Relaxed structures: In2Ge2O7

Hydrostatic pressure was applied to In2Ge2O7. The atoms and the lattice relaxed at each pressure.

In2Ge2O7 (C2/m), at 5 GPa, relaxed in PBEsol (VASP):
{"group": "C2/m", "cell": {"a": 6.615, "b": 8.697, "c": 4.907, "beta": 101.45}, "sites": [["Ge", "4i", 0.2395, 0, 0.4104], ["In", "4g", 0, 0.3038, 0], ["O", "2c", 0, 0, 0.5], ["O", "4i", 0.0862, 0.5, 0.2701], ["O", "8j", 0.2435, 0.1699, 0.2182]]}

In2Ge2O7 (C2/m), at 10 GPa, relaxed in PBEsol (VASP):
{"group": "C2/m", "cell": {"a": 6.588, "b": 8.481, "c": 4.863, "beta": 100.51}, "sites": [["Ge", "4i", 0.2429, 0, 0.4167], ["In", "4g", 0, 0.2992, 0], ["O", "2c", 0, 0, 0.5], ["O", "4i", 0.0857, 0.5, 0.2661], ["O", "8j", 0.247, 0.174, 0.2257]]}

In2Ge2O7 (C2/m), at 15 GPa, relaxed in PBEsol (VASP):
{"group": "C2/m", "cell": {"a": 6.574, "b": 8.239, "c": 4.829, "beta": 99.38}, "sites": [["Ge", "4i", 0.2466, 0, 0.4242], ["In", "4g", 0, 0.2932, 0], ["O", "2c", 0, 0, 0.5], ["O", "4i", 0.0854, 0.5, 0.2618], ["O", "8j", 0.2495, 0.3214, 0.7671]]}
